Orthorhombic Ta4IrCd3 from first principles

This crystal was derived from Hf4IrZn3 (Pmmm) by replacing Hf by Ta, then replacing Zn by Cd.

How was it computed?
Structure relaxed by r2SCAN in our DFT code. Relaxed separately: the hybrid HSE06 (our DFT code), PBEsol (our DFT code) and the machine-learned potential SevenNet-0.

Computing times, on virtual CPUs of a shared AMD EPYC server
Method | k-points | One run
r2SCAN (our DFT code) | 9×9×5 | 84 s on 1 CPU
r2SCAN (VASP) | 9×9×5 | not given
PBEsol (our DFT code) | 9×9×5 | 60 s on 1 CPU
r2SCAN+rVV10 (our DFT code) | 9×9×5 | 56 s on 1 CPU
HSE06 (our DFT code) | 7×7×4 | 2.4 min on 6 CPUs
SevenNet-0 | n/a | under 1 s on 1 CPU
One run is the wall time to compute the 8-atom cell from scratch, at fixed geometry with those k-points, plus any analysis of its bands, orbitals and charges, which differs between methods.

HSE06 tends to make a metal's bands too wide and its moments too large, so a GGA is often nearer to measurement. The density of states is a broadened average over interpolated bands, and can be 20% or more from the value at the Fermi level itself.

Where are the atoms?
The crystal is orthorhombic (Pmmm). Its primitive cell in fractional coordinates:
a, b, c = 4.256, 4.151, 8.041 Å; α, β, γ = 90°, 90°, 90°
Cd 0.5 0.5 0.5
Cd 0.5 0 0.2435
Cd 0.5 0 0.7565
Ta 0 0 0
Ta 0 0 0.5
Ta 0 0.5 0.2324
Ta 0 0.5 0.7676
Ir 0.5 0.5 0

What does the calculation predict?
Property | Method and value
Formation energy (eV/atom) | r2SCAN gives 0.111, HSE06 gives 0.096, PBEsol gives 0.113, SevenNet-0 gives 0.105
Volume per atom (Å³) | r2SCAN gives 17.76, HSE06 gives 17.77, PBEsol gives 17.39, SevenNet-0 gives 18.20
Bulk modulus (GPa) | PBEsol gives 179, SevenNet-0 gives 190
Density of states at E_F (states/eV per atom) | r2SCAN gives 0.47, HSE06 gives 0.34, PBEsol gives 0.58
Shear modulus (GPa) | PBEsol gives 64, SevenNet-0 gives 37
Debye temperature from elasticity (K) | PBEsol gives 266, SevenNet-0 gives 207
Highest phonon at Γ (cm⁻¹) | PBEsol gives 198, SevenNet-0 gives 182

It has no band gap in r2SCAN, and the states at the Fermi level are mainly Ta d. It has none in HSE06 either.

What is known of its stability?
At 0 K, PBEsol finds no imaginary vibration at the zone centre, though SevenNet-0 finds it unstable, with imaginary vibration at the zone centre (down to 39i cm⁻¹). In r2SCAN it is unstable against its elements.